Relaxed structures: Ca3Co4Ga2

Films of Ca3Co4Ga2 were cut with (001) or (110) faces. Each has the bulk's composition, and bare surfaces. Indices refer to the conventional cell of the ordered crystal (C2/m). The in-plane lattice was held at the bulk's, and all atoms relaxed.

The (001) surface of Ca3Co4Ga2 (C2/m), 7.7 Å film, spin-polarized, relaxed in r2SCAN:
9
Lattice="4.1803 0 0 -2.0902 5.2257 0 0 0 18.8071" pbc="T T F"
Ca 2.09 2.696 6.264
Co 0 0.448 6.785
Ga 0 4.944 7.565
Co 2.09 4.557 8.806
Ca 0 2.028 9.404
Co 0 4.724 10.001
Ga 2.09 4.337 11.242
Co 0 3.608 12.022
Ca 2.09 1.359 12.543

The (001) surface of Ca3Co4Ga2 (C2/m), 7.7 Å film, spin-polarized, relaxed in PBEsol:
9
Lattice="4.0873 0 0 -2.0437 5.1601 0 0 0 18.8071" pbc="T T F"
Ca 2.044 2.799 6.321
Co 0 0.561 6.822
Ga 0 5.054 7.607
Co 2.044 4.53 8.814
Ca 0 2.002 9.404
Co 0 4.634 9.993
Ga 2.044 4.111 11.201
Co 0 3.443 11.985
Ca 2.044 1.205 12.486

The (110) surface of Ca3Co4Ga2 (C2/m), 7.6 Å film, spin-polarized, relaxed in r2SCAN:
18
Lattice="8.1394 -0.1693 0 -1.4366 5.4432 0 0 0 19.601" pbc="T T F"
Ca 2.842 0.4 6.366
Ga 5.95 0.771 6.631
Co 0.069 1.686 7.091
Co 1.899 3.097 7.597
Ca 6.568 3.798 7.6
Co 3.481 4.709 8.13
Co 6.906 0.603 8.825
Ga 1.17 1.273 9.135
Ca 4.156 1.906 9.393
Ca 1.208 4.151 10.208
Ga 4.195 4.785 10.466
Co 8.035 -0.158 10.776
Co 1.883 1.348 11.471
Ca 6.936 2.09 12.001
Co 3.465 2.961 12.004
Co 5.295 4.372 12.51
Ga -0.586 5.286 12.97
Ca 3.959 0.214 13.235

The (110) surface of Ca3Co4Ga2 (C2/m), 7.6 Å film, spin-polarized, relaxed in PBEsol:
18
Lattice="7.9756 0.0001 0 -1.2954 5.3968 0 0 0 19.601" pbc="T T F"
Ca 2.709 0.478 6.464
Ga 5.922 0.739 6.647
Co 0.104 1.601 7.189
Co 1.815 3.101 7.74
Ca 6.656 3.855 7.789
Co 3.469 4.677 8.092
Co 6.791 0.727 8.84
Ga 1.104 1.461 9.291
Ca 4.055 1.905 9.303
Ca 1.329 4.245 10.298
Ga 4.281 4.69 10.31
Co 7.865 0.027 10.761
Co 1.916 1.473 11.509
Ca 6.705 2.296 11.812
Co 3.569 3.049 11.861
Co 5.281 4.55 12.412
Ga 0.758 0.015 12.954
Ca 3.971 0.275 13.137
